Relaxed structures: ZrPtAl

In ZrPtAl, every Al atom was replaced by Zn, In or Sn. Each began in the structure of ZrPtAl, and the atoms and the lattice relaxed within its symmetry.

ZrPtAl (P-62m), relaxed in SOGGA (VASP):
{"group": "P-62m", "cell": {"a": 7.02, "c": 3.657}, "sites": [["Al", "3g", 0, 0.2558, 0.5], ["Pt", "1a", 0, 0, 0], ["Pt", "2d", "1/3", "2/3", 0.5], ["Zr", "3f", 0, 0.5963, 0]]}

ZrPtAl (P-62m), relaxed in HSEsol (our DFT code):
{"group": "P-62m", "cell": {"a": 7.079, "c": 3.593}, "sites": [["Al", "3g", 0, 0.2573, 0.5], ["Pt", "1a", 0, 0, 0], ["Pt", "2d", "1/3", "2/3", 0.5], ["Zr", "3f", 0, 0.5977, 0]]}

ZrPtAl (P-62m), relaxed in WC (SIESTA) (doubtful: it relaxed to a cell whose proportions differ from the given one's by over 8%):
{"group": "P-62m", "cell": {"a": 6.814, "c": 3.939}, "sites": [["Al", "3g", 0, 0.2489, 0.5], ["Pt", "1a", 0, 0, 0], ["Pt", "2d", "1/3", "2/3", 0.5], ["Zr", "3f", 0, 0.5862, 0]]}

ZrPtZn (P-62m), relaxed in PBEsol (our DFT code):
{"group": "P-62m", "cell": {"a": 7.175, "c": 3.425}, "sites": [["Pt", "1a", 0, 0, 0], ["Pt", "2d", "1/3", "2/3", 0.5], ["Zn", "3g", 0, 0.2699, 0.5], ["Zr", "3f", 0, 0.6064, 0]]}

ZrPtZn (P-62m), relaxed in r2SCAN (our DFT code):
{"group": "P-62m", "cell": {"a": 7.198, "c": 3.481}, "sites": [["Pt", "1a", 0, 0, 0], ["Pt", "2d", "1/3", "2/3", 0.5], ["Zn", "3g", 0, 0.2678, 0.5], ["Zr", "3f", 0, 0.6044, 0]]}

ZrPtZn (P-62m), relaxed in HSEsol (our DFT code):
{"group": "P-62m", "cell": {"a": 7.176, "c": 3.418}, "sites": [["Pt", "1a", 0, 0, 0], ["Pt", "2d", "1/3", "2/3", 0.5], ["Zn", "3g", 0, 0.269, 0.5], ["Zr", "3f", 0, 0.6047, 0]]}

ZrPtZn (P-62m), relaxed in HSE06 (our DFT code):
{"group": "P-62m", "cell": {"a": 7.232, "c": 3.453}, "sites": [["Pt", "1a", 0, 0, 0], ["Pt", "2d", "1/3", "2/3", 0.5], ["Zn", "3g", 0, 0.2686, 0.5], ["Zr", "3f", 0, 0.6041, 0]]}

ZrPtIn (P-62m), unstable to distortion according to a learned potential, relaxed in SOGGA (VASP):
{"group": "P-62m", "cell": {"a": 7.398, "c": 3.601}, "sites": [["In", "3g", 0, 0.2689, 0.5], ["Pt", "1a", 0, 0, 0], ["Pt", "2d", "1/3", "2/3", 0.5], ["Zr", "3f", 0, 0.6026, 0]]}

ZrPtIn (P-62m), unstable to distortion according to a learned potential, relaxed in r2SCAN (our DFT code):
{"group": "P-62m", "cell": {"a": 7.444, "c": 3.67}, "sites": [["In", "3g", 0, 0.2676, 0.5], ["Pt", "1a", 0, 0, 0], ["Pt", "2d", "1/3", "2/3", 0.5], ["Zr", "3f", 0, 0.6017, 0]]}

ZrPtIn (P-62m), unstable to distortion according to a learned potential, relaxed in HSEsol (our DFT code):
{"group": "P-62m", "cell": {"a": 7.386, "c": 3.615}, "sites": [["In", "3g", 0, 0.268, 0.5], ["Pt", "1a", 0, 0, 0], ["Pt", "2d", "1/3", "2/3", 0.5], ["Zr", "3f", 0, 0.6019, 0]]}

ZrPtIn (P-62m), unstable to distortion according to a learned potential, relaxed in HSE06 (our DFT code):
{"group": "P-62m", "cell": {"a": 7.443, "c": 3.646}, "sites": [["In", "3g", 0, 0.2679, 0.5], ["Pt", "1a", 0, 0, 0], ["Pt", "2d", "1/3", "2/3", 0.5], ["Zr", "3f", 0, 0.6018, 0]]}

ZrPtIn (P-62m), unstable to distortion according to a learned potential, relaxed in WC (SIESTA):
{"group": "P-62m", "cell": {"a": 7.467, "c": 3.608}, "sites": [["In", "3g", 0, 0.2697, 0.5], ["Pt", "1a", 0, 0, 0], ["Pt", "2d", "1/3", "2/3", 0.5], ["Zr", "3f", 0, 0.6032, 0]]}

ZrPtSn (P-62m), unstable to distortion according to a learned potential, relaxed in PBEsol (our DFT code):
{"group": "P-62m", "cell": {"a": 7.109, "c": 4.009}, "sites": [["Pt", "1a", 0, 0, 0], ["Pt", "2d", "1/3", "2/3", 0.5], ["Sn", "3g", 0, 0.2662, 0.5], ["Zr", "3f", 0, 0.5992, 0]]}

ZrPtSn (P-62m), unstable to distortion according to a learned potential, relaxed in r2SCAN (our DFT code):
{"group": "P-62m", "cell": {"a": 7.141, "c": 4.061}, "sites": [["Pt", "1a", 0, 0, 0], ["Pt", "2d", "1/3", "2/3", 0.5], ["Sn", "3g", 0, 0.2668, 0.5], ["Zr", "3f", 0, 0.5996, 0]]}

ZrPtSn (P-62m), unstable to distortion according to a learned potential, relaxed in HSEsol (our DFT code):
{"group": "P-62m", "cell": {"a": 7.057, "c": 4.027}, "sites": [["Pt", "1a", 0, 0, 0], ["Pt", "2d", "1/3", "2/3", 0.5], ["Sn", "3g", 0, 0.2656, 0.5], ["Zr", "3f", 0, 0.5977, 0]]}

ZrPtSn (P-62m), unstable to distortion according to a learned potential, relaxed in HSE06 (our DFT code):
{"group": "P-62m", "cell": {"a": 7.107, "c": 4.059}, "sites": [["Pt", "1a", 0, 0, 0], ["Pt", "2d", "1/3", "2/3", 0.5], ["Sn", "3g", 0, 0.2658, 0.5], ["Zr", "3f", 0, 0.5979, 0]]}

ZrPtZn (P-62m), held on the lattice of ZrPtAl, relaxed in PBEsol (our DFT code):
{"group": "P-62m", "cell": {"a": 7.026, "c": 3.675}, "sites": [["Pt", "1a", 0, 0, 0], ["Pt", "2d", "1/3", "2/3", 0.5], ["Zn", "3g", 0, 0.2594, 0.5], ["Zr", "3f", 0, 0.598, 0]]}

ZrPtZn (P-62m), held on the lattice of ZrPtAl, relaxed in r2SCAN (our DFT code) (doubtful: it relaxed to a cell whose proportions differ from the given one's by over 8%):
{"group": "P-62m", "cell": {"a": 6.82, "c": 3.961}, "sites": [["Pt", "1a", 0, 0, 0], ["Pt", "2d", "1/3", "2/3", 0.5], ["Zn", "3g", 0, 0.2473, 0.5], ["Zr", "3f", 0, 0.5903, 0]]}

ZrPtZn (P-62m), held on the lattice of ZrPtAl, relaxed in HSEsol (our DFT code):
{"group": "P-62m", "cell": {"a": 7.076, "c": 3.596}, "sites": [["Pt", "1a", 0, 0, 0], ["Pt", "2d", "1/3", "2/3", 0.5], ["Zn", "3g", 0, 0.2622, 0.5], ["Zr", "3f", 0, 0.5989, 0]]}

ZrPtZn (P-62m), held on the lattice of ZrPtAl, relaxed in HSE06 (our DFT code):
{"group": "P-62m", "cell": {"a": 7.121, "c": 3.617}, "sites": [["Pt", "1a", 0, 0, 0], ["Pt", "2d", "1/3", "2/3", 0.5], ["Zn", "3g", 0, 0.2623, 0.5], ["Zr", "3f", 0, 0.5988, 0]]}
